Triclinic Hf7TiRu2 from first principles

This crystal was derived from Ti4Fe (I4/m) by replacing Fe by Ru, then replacing 87.5% of the Ti by Hf in an ordered pattern.

VASP relaxed the cell in r2SCAN, with PBE PAW potentials (Ti_sv, Ru_pv, Hf_pv), a 450 eV cutoff, Gaussian smearing of 0.1 eV. A copy was also relaxed with PBEsol (Quantum ESPRESSO) and the machine-learned potential PET-MAD-S 1.6.

Computing times, on virtual CPUs of a shared Intel Xeon server
Method | k-points | One run
r2SCAN (VASP) | 6×6×6 | not given
PBEsol (Quantum ESPRESSO) | 6×6×6 | 7 min on 16 CPUs
PET-MAD-S 1.6 | n/a | under 1 s on 1 CPU
One run is the wall time to compute the 10-atom cell from scratch, at fixed geometry with those k-points, plus any analysis of its bands, orbitals and charges, which differs between methods.

The density of states is a broadened average over interpolated bands, and can be 20% or more from the value at the Fermi level itself.

data_Hf7TiRu2
_symmetry_space_group_name_H-M 'P1'
_symmetry_Int_Tables_number 1
_cell_length_a 5.663
_cell_length_b 5.749
_cell_length_c 6.5
_cell_angle_alpha 73.59
_cell_angle_beta 73.35
_cell_angle_gamma 86.69
loop_
_atom_site_label
_atom_site_fract_x
_atom_site_fract_y
_atom_site_fract_z
Hf1 0.7985 0.6287 0.8907
Hf2 0.7994 0.6244 0.3966
Hf3 0.1998 0.3693 0.61
Hf4 0.2034 0.3704 0.1041
Hf5 0.3548 0.8211 0.7098
Hf6 0.356 0.8198 0.2021
Ti1 0.6501 0.1816 0.7915
Hf7 0.6468 0.1825 0.2935
Ru1 0.9948 0.0007 0.999
Ru2 0.9964 0.0014 0.5027

At 0 K, PET-MAD-S 1.6 finds no imaginary vibration in a supercell of 80 atoms. Its r2SCAN energy of mixing from Ti4Ru and Hf4Ru in the I4/m structure is +9 meV/atom.

Method | Formation energy (eV/atom) | Volume per atom (Å³) | Bulk modulus (GPa) | Density of states within 0.4 eV of E_F (states/eV per atom)
r2SCAN | −0.304 | 19.44 | n/a | 0.97
PBEsol | −0.268 | 18.91 | n/a | 1.03
PET-MAD-S 1.6 | −0.305 | 19.56 | 113 | n/a

It has no band gap in r2SCAN, and the states at the Fermi level are mainly Hf d and Hf p.